Relaxed structures: TiO2

Films of TiO2 were cut with (001), (010) or (100) faces. Each has the bulk's composition, and bare surfaces. The in-plane lattice was held at the bulk's, and all atoms relaxed.

The (100) surface of TiO2 (Pbcn), 9.1 Å film, relaxed in PBEsol (Quantum ESPRESSO):
24
Lattice="5.4983 0 0 0 4.8822 0 0 0 21.8849" pbc="T T F"
O 3.262 2.085 6.516
O 2.237 4.526 6.516
Ti 2.123 1.051 7.581
Ti 3.375 3.493 7.581
O 3.467 0.388 8.617
O 2.031 2.829 8.617
O 0.641 0.409 8.735
O 4.857 2.851 8.735
Ti 4.663 1.325 9.817
Ti 0.836 3.766 9.817
O 0.656 2.064 10.852
O 4.842 4.505 10.852
O 3.405 2.064 11.033
O 2.093 4.505 11.033
Ti 1.914 1.325 12.067
Ti 3.585 3.766 12.067
O 3.391 0.409 13.15
O 2.108 2.851 13.15
O 0.718 0.388 13.268
O 4.78 2.829 13.268
Ti 4.872 1.051 14.304
Ti 0.626 3.493 14.304
O 0.512 2.085 15.369
O 4.986 4.526 15.369
